Relaxed structures: HfNiSi2

Films of HfNiSi2 with (100) faces were cut to different thicknesses. Each has the bulk's composition, and bare surfaces. Indices refer to the conventional cell of the ordered crystal (Pmn21). The in-plane lattice was held at the bulk's, and all atoms relaxed.

HfNiSi2 (Pmn21), relaxed in PBEsol (VASP):
{"group": "Pmn2_1", "cell": {"a": 3.838, "b": 5.615, "c": 5.12}, "sites": [["Hf", "2a", 0, 0.4087, 0.6332], ["Ni", "2a", 0, 0.8963, 0.8638], ["Si", "2a", 0, 0.2547, 0.1412], ["Si", "2a", 0, 0.8617, 0.3618]]}

The (100) surface of HfNiSi2 (Pmn21), 3.8 Å film, relaxed in PBEsol (VASP):
8
Lattice="5.616 0 0 0 5.1195 0 0 0 14.9148" pbc="T T F"
Si 0.654 4.649 6.307
Si 4.305 3.149 6.42
Ni 0.559 1.854 6.558
Hf 3.399 0.587 6.754
Hf 2.217 3.147 8.161
Ni 5.057 4.413 8.357
Si 1.311 0.59 8.495
Si 4.963 2.089 8.608

The (100) surface of HfNiSi2 (Pmn21), 5.7 Å film, relaxed in PBEsol (VASP):
12
Lattice="5.616 0 0 0 5.1195 0 0 0 16.8297" pbc="T T F"
Si 0.733 4.552 6.345
Si 4.278 3.203 6.357
Ni 0.577 1.847 6.563
Hf 3.35 0.62 6.716
Si 1.332 0.646 8.415
Si 4.856 2.02 8.415
Hf 2.253 3.221 8.415
Ni 5.015 4.386 8.415
Hf 3.35 0.62 10.113
Ni 0.577 1.847 10.267
Si 4.278 3.203 10.473
Si 0.733 4.552 10.484

The (100) surface of HfNiSi2 (Pmn21), 7.7 Å film, relaxed in PBEsol (VASP):
16
Lattice="5.616 0 0 0 5.1195 0 0 0 18.7445" pbc="T T F"
Si 4.278 3.194 6.384
Si 0.708 4.571 6.354
Ni 0.548 1.831 6.57
Hf 3.352 0.611 6.673
Si 1.402 0.704 8.411
Si 4.835 1.91 8.424
Hf 2.288 3.258 8.366
Ni 5.032 4.398 8.432
Ni 0.584 1.838 10.313
Si 4.214 3.264 10.333
Si 0.781 4.47 10.321
Hf 3.328 0.699 10.379
Hf 2.264 3.17 12.071
Ni 5.068 4.391 12.174
Si 1.338 0.635 12.361
Si 4.908 2.011 12.39
